Relaxed structures: K3BP2

In K3BP2, every B atom was replaced by Al, Ga or As. Each began in the structure of K3BP2, and the atoms and the lattice relaxed within its symmetry.

K3BP2 (C2/c), relaxed in r2SCAN:
{"group": "C2/c", "cell": {"a": 9.336, "b": 8.864, "c": 9.019, "beta": 111.3}, "sites": [["B", "4e", 0, 0.2178, 0.75], ["K", "4e", 0, 0.1513, 0.25], ["K", "8f", 0.2047, 0.4493, 0.9821], ["P", "8f", 0.1278, 0.2221, 0.6455]]}

K3BP2 (C2/c), relaxed in PBEsol:
{"group": "C2/c", "cell": {"a": 9.295, "b": 8.774, "c": 8.853, "beta": 110.97}, "sites": [["B", "4e", 0, 0.2165, 0.75], ["K", "4e", 0, 0.1504, 0.25], ["K", "8f", 0.202, 0.4491, 0.9818], ["P", "8f", 0.1317, 0.2215, 0.6462]]}

K3AlP2 (C2/c), relaxed in PBEsol:
{"group": "C2/c", "cell": {"a": 14.058, "b": 8.319, "c": 7.728, "beta": 105.7}, "sites": [["Al", "4e", 0, 0.2533, 0.75], ["K", "4e", 0, 0.1535, 0.25], ["K", "8f", 0.2313, 0.4834, 0.9925], ["P", "8f", 0.1351, 0.2257, 0.6661]]}

K3AlP2 (C2/c), relaxed in HSE06:
{"group": "C2/c", "cell": {"a": 14.254, "b": 8.427, "c": 7.797, "beta": 105.56}, "sites": [["Al", "4e", 0, 0.2526, 0.75], ["K", "4e", 0, 0.1524, 0.25], ["K", "8f", 0.2322, 0.485, 0.9924], ["P", "8f", 0.1331, 0.2271, 0.668]]}

K3GaP2 (C2/c), relaxed in r2SCAN:
{"group": "C2/c", "cell": {"a": 13.25, "b": 8.76, "c": 7.921, "beta": 106.27}, "sites": [["Ga", "4e", 0, 0.2369, 0.75], ["K", "4e", 0, 0.1445, 0.25], ["K", "8f", 0.2208, 0.4783, 0.9896], ["P", "8f", 0.1394, 0.2216, 0.6634]]}

K3GaP2 (C2/c), relaxed in PBEsol:
{"group": "C2/c", "cell": {"a": 13.051, "b": 8.733, "c": 7.825, "beta": 106.22}, "sites": [["Ga", "4e", 0, 0.2353, 0.75], ["K", "4e", 0, 0.1453, 0.25], ["K", "8f", 0.2201, 0.4764, 0.9898], ["P", "8f", 0.1419, 0.2218, 0.6615]]}

K3GaP2 (C2/c), relaxed in HSE06:
{"group": "C2/c", "cell": {"a": 13.81, "b": 8.633, "c": 7.831, "beta": 105.64}, "sites": [["Ga", "4e", 0, 0.2431, 0.75], ["K", "4e", 0, 0.1467, 0.25], ["K", "8f", 0.2268, 0.4814, 0.9904], ["P", "8f", 0.1357, 0.2243, 0.6655]]}
